Crystal record: ScHf2Zr4 (R-3m)

The starting structure is a calculated one from the Alexandria database (agm005909191).

r2SCAN: meta-GGA DFT (our DFT code), gave the structure
HSE06: hybrid DFT (our DFT code), at the r2SCAN geometry
PBEsol: plane-wave DFT (our DFT code), relaxed for itself
PET-OMAD-S: machine-learned potential, relaxed for itself

Computing times, on virtual CPUs of a shared Intel Xeon server
Method | k-points | One run
r2SCAN (our DFT code) | 13×13×13 | 3.1 min on 6 CPUs
r2SCAN (VASP) | 13×13×13 | not given
PBEsol (our DFT code) | 13×13×13 | 3.1 min on 2 CPUs
HSE06 (our DFT code) | 12×12×12 | 3.7 min on 16 CPUs
PET-OMAD-S | n/a | under 1 s on 1 CPU
One run is the wall time to compute the 7-atom cell from scratch, at fixed geometry with those k-points, plus any analysis of its bands, orbitals and charges, which differs between methods.

HSE06 tends to make a metal's bands too wide and its moments too large, so a GGA is often nearer to measurement. The density of states is a broadened average over interpolated bands, and can be 20% or more from the value at the Fermi level itself.

The crystal is trigonal (R-3m). Its primitive cell in POSCAR format:
ScHf2Zr4
1.0
-3.2314 0 0
1.6157 -2.7985 0
1.6157 0.9328 18.0703
Sc Zr Hf
1 4 2
Direct
0 0 0
0.3823 0.1911 0.5734
0.6177 0.8089 0.4266
0.5681 0.2841 0.8522
0.4319 0.7159 0.1478
0.1914 0.0957 0.2872
0.8086 0.9043 0.7128

Formation energy (eV/atom): r2SCAN gives 0.009, PBEsol gives 0.007, PET-OMAD-S gives 0.004
Volume per atom (Å³): r2SCAN gives 23.34, PBEsol gives 22.36, PET-OMAD-S gives 22.35
Bulk modulus (GPa): PBEsol gives 94, PET-OMAD-S gives 83
Density of states at E_F (states/eV per atom): r2SCAN gives 0.92, HSE06 gives 0.64, PBEsol gives 1.10
Shear modulus (GPa): PBEsol gives 39, PET-OMAD-S gives 31
Debye temperature from elasticity (K): PBEsol gives 260, PET-OMAD-S gives 231
Highest phonon at Γ (cm⁻¹): PBEsol gives 154, PET-OMAD-S gives 158

It has no band gap in r2SCAN. It has none in HSE06 either.

At 0 K, PBEsol finds no imaginary vibration at the zone centre.